Relaxed structures: Sr2Ga3Al5

In Sr2Ga3Al5, one Al atom in 15 (site 2 of 4) was replaced by Ni or Zn. All runs used one cell of 30 atoms, in which the atoms and the lattice relaxed.

Sr2Ga3Al5 (C222), relaxed in r2SCAN:
{"group": "C222", "cell": {"a": 6.237, "b": 6.272, "c": 11.01}, "sites": [["Al", "2b", 0, 0.5, 0], ["Al", "2c", 0, 0.5, 0.5], ["Al", "2d", 0, 0, 0.5], ["Al", "4k", 0.25, 0.25, 0.6368], ["Ga", "2a", 0, 0, 0], ["Ga", "4k", 0.25, 0.25, 0.8688], ["Sr", "4k", 0.25, 0.25, 0.2456]]}

Sr2Ga3Al5 (C222), relaxed in PBEsol:
{"group": "C222", "cell": {"a": 6.192, "b": 6.216, "c": 10.97}, "sites": [["Al", "2b", 0, 0.5, 0], ["Al", "2c", 0, 0.5, 0.5], ["Al", "2d", 0, 0, 0.5], ["Al", "4k", 0.25, 0.25, 0.6378], ["Ga", "2a", 0, 0, 0], ["Ga", "4k", 0.25, 0.25, 0.8686], ["Sr", "4k", 0.25, 0.25, 0.2458]]}

Sr2Ga3Al5 (C222), relaxed in HSE06:
{"group": "C222", "cell": {"a": 6.25, "b": 6.287, "c": 11.046}, "sites": [["Al", "2b", 0, 0.5, 0], ["Al", "2c", 0, 0.5, 0.5], ["Al", "2d", 0, 0, 0.5], ["Al", "4k", 0.25, 0.25, 0.6365], ["Ga", "2a", 0, 0, 0], ["Ga", "4k", 0.25, 0.25, 0.8681], ["Sr", "4k", 0.25, 0.25, 0.2466]]}

Sr2Ga3Al5 (C222), relaxed in HSEsol:
{"group": "C222", "cell": {"a": 6.189, "b": 6.223, "c": 10.963}, "sites": [["Al", "2b", 0, 0.5, 0], ["Al", "2c", 0, 0.5, 0.5], ["Al", "2d", 0, 0, 0.5], ["Al", "4k", 0.25, 0.25, 0.6376], ["Ga", "2a", 0, 0, 0], ["Ga", "4k", 0.25, 0.25, 0.8685], ["Sr", "4k", 0.25, 0.25, 0.2457]]}

Ni substituting for Al (site 2 of 4) in Sr2Ga3Al5 (C222), 1 in 15, relaxed in r2SCAN:
{"group": "C222", "cell": {"a": 6.146, "b": 18.457, "c": 11.098}, "sites": [["Al", "2b", 0, 0.5, 0], ["Al", "2d", 0, 0, 0.5], ["Al", "4g", 0, 0.1666, 0], ["Al", "4h", 0, 0.1627, 0.5], ["Al", "4h", 0, 0.3372, 0.5], ["Al", "4k", 0.25, 0.25, 0.3659], ["Al", "8l", 0.2284, 0.4252, 0.6329], ["Ga", "2a", 0, 0, 0], ["Ga", "4g", 0, 0.3337, 0], ["Ga", "4k", 0.25, 0.25, 0.1333], ["Ga", "8l", 0.2489, 0.4166, 0.8649], ["Ni", "2c", 0, 0.5, 0.5], ["Sr", "4k", 0.25, 0.25, 0.7515], ["Sr", "8l", 0.2437, 0.0842, 0.2444]]}

Ni substituting for Al (site 2 of 4) in Sr2Ga3Al5 (C222), 1 in 15, relaxed in PBEsol:
{"group": "C222", "cell": {"a": 6.102, "b": 18.305, "c": 11.045}, "sites": [["Al", "2b", 0, 0.5, 0], ["Al", "2d", 0, 0, 0.5], ["Al", "4g", 0, 0.1668, 0], ["Al", "4h", 0, 0.1621, 0.5], ["Al", "4h", 0, 0.3374, 0.5], ["Al", "4k", 0.25, 0.25, 0.3655], ["Al", "8l", 0.2271, 0.4258, 0.6341], ["Ga", "2a", 0, 0, 0], ["Ga", "4g", 0, 0.3335, 0], ["Ga", "4k", 0.25, 0.25, 0.1341], ["Ga", "8l", 0.249, 0.4165, 0.8644], ["Ni", "2c", 0, 0.5, 0.5], ["Sr", "4k", 0.25, 0.25, 0.7509], ["Sr", "8l", 0.2432, 0.0845, 0.2441]]}

Ni substituting for Al (site 2 of 4) in Sr2Ga3Al5 (C222), 1 in 15, relaxed in HSE06:
{"group": "C222", "cell": {"a": 6.155, "b": 18.482, "c": 11.136}, "sites": [["Al", "2b", 0, 0.5, 0], ["Al", "2d", 0, 0, 0.5], ["Al", "4g", 0, 0.1666, 0], ["Al", "4h", 0, 0.1626, 0.5], ["Al", "4h", 0, 0.3368, 0.5], ["Al", "4k", 0.25, 0.25, 0.3661], ["Al", "8l", 0.2266, 0.4255, 0.6324], ["Ga", "2a", 0, 0, 0], ["Ga", "4g", 0, 0.3338, 0], ["Ga", "4k", 0.25, 0.25, 0.1341], ["Ga", "8l", 0.2489, 0.4166, 0.8638], ["Ni", "2c", 0, 0.5, 0.5], ["Sr", "4k", 0.25, 0.25, 0.7505], ["Sr", "8l", 0.2431, 0.0844, 0.2453]]}

Ni substituting for Al (site 2 of 4) in Sr2Ga3Al5 (C222), 1 in 15, relaxed in HSEsol:
{"group": "C222", "cell": {"a": 6.092, "b": 18.298, "c": 11.045}, "sites": [["Al", "2b", 0, 0.5, 0], ["Al", "2d", 0, 0, 0.5], ["Al", "4g", 0, 0.1667, 0], ["Al", "4h", 0, 0.1624, 0.5], ["Al", "4h", 0, 0.3371, 0.5], ["Al", "4k", 0.25, 0.25, 0.3653], ["Al", "8l", 0.2255, 0.426, 0.6334], ["Ga", "2a", 0, 0, 0], ["Ga", "4g", 0, 0.3336, 0], ["Ga", "4k", 0.25, 0.25, 0.1339], ["Ga", "8l", 0.2488, 0.4165, 0.8642], ["Ni", "2c", 0, 0.5, 0.5], ["Sr", "4k", 0.25, 0.25, 0.7512], ["Sr", "8l", 0.2428, 0.0845, 0.2441]]}

Zn substituting for Al (site 2 of 4) in Sr2Ga3Al5 (C222), 1 in 15, relaxed in r2SCAN:
{"group": "C222", "cell": {"a": 6.226, "b": 18.683, "c": 11.031}, "sites": [["Al", "2b", 0, 0.5, 0], ["Al", "2d", 0, 0, 0.5], ["Al", "4g", 0, 0.1663, 0], ["Al", "4h", 0, 0.1658, 0.5], ["Al", "4h", 0, 0.3334, 0.5], ["Al", "4k", 0.25, 0.25, 0.3629], ["Al", "8l", 0.2451, 0.4184, 0.6357], ["Ga", "2a", 0, 0, 0], ["Ga", "4g", 0, 0.3338, 0], ["Ga", "4k", 0.25, 0.25, 0.1312], ["Ga", "8l", 0.2499, 0.0833, 0.8675], ["Sr", "4k", 0.25, 0.25, 0.7548], ["Sr", "8l", 0.2488, 0.0833, 0.2462], ["Zn", "2c", 0, 0.5, 0.5]]}

Zn substituting for Al (site 2 of 4) in Sr2Ga3Al5 (C222), 1 in 15, relaxed in PBEsol:
{"group": "C222", "cell": {"a": 6.183, "b": 18.526, "c": 10.972}, "sites": [["Al", "2b", 0, 0.5, 0], ["Al", "2d", 0, 0, 0.5], ["Al", "4g", 0, 0.1663, 0], ["Al", "4h", 0, 0.1657, 0.5], ["Al", "4h", 0, 0.3332, 0.5], ["Al", "4k", 0.25, 0.25, 0.3619], ["Al", "8l", 0.2441, 0.4187, 0.6363], ["Ga", "2a", 0, 0, 0], ["Ga", "4g", 0, 0.3339, 0], ["Ga", "4k", 0.25, 0.25, 0.1314], ["Ga", "8l", 0.25, 0.4167, 0.867], ["Sr", "4k", 0.25, 0.25, 0.7542], ["Sr", "8l", 0.2484, 0.0834, 0.2465], ["Zn", "2c", 0, 0.5, 0.5]]}

Zn substituting for Al (site 2 of 4) in Sr2Ga3Al5 (C222), 1 in 15, relaxed in HSE06:
{"group": "C222", "cell": {"a": 6.247, "b": 18.734, "c": 11.063}, "sites": [["Al", "2b", 0, 0.5, 0], ["Al", "2d", 0, 0, 0.5], ["Al", "4g", 0, 0.1665, 0], ["Al", "4h", 0, 0.1658, 0.5], ["Al", "4h", 0, 0.3337, 0.5], ["Al", "4k", 0.25, 0.25, 0.3635], ["Al", "8l", 0.2466, 0.4181, 0.636], ["Ga", "2a", 0, 0, 0], ["Ga", "4g", 0, 0.3336, 0], ["Ga", "4k", 0.25, 0.25, 0.1322], ["Ga", "8l", 0.2497, 0.0834, 0.8671], ["Sr", "4k", 0.25, 0.25, 0.7536], ["Sr", "8l", 0.2492, 0.0833, 0.247], ["Zn", "2c", 0, 0.5, 0.5]]}

Zn substituting for Al (site 2 of 4) in Sr2Ga3Al5 (C222), 1 in 15, relaxed in HSEsol:
{"group": "C222", "cell": {"a": 6.181, "b": 18.535, "c": 10.982}, "sites": [["Al", "2b", 0, 0.5, 0], ["Al", "2d", 0, 0, 0.5], ["Al", "4g", 0, 0.1664, 0], ["Al", "4h", 0, 0.1657, 0.5], ["Al", "4h", 0, 0.3336, 0.5], ["Al", "4k", 0.25, 0.25, 0.3623], ["Al", "8l", 0.2454, 0.4184, 0.6368], ["Ga", "2a", 0, 0, 0], ["Ga", "4g", 0, 0.3337, 0], ["Ga", "4k", 0.25, 0.25, 0.1317], ["Ga", "8l", 0.2498, 0.0834, 0.8673], ["Sr", "4k", 0.25, 0.25, 0.7545], ["Sr", "8l", 0.2488, 0.0833, 0.246], ["Zn", "2c", 0, 0.5, 0.5]]}
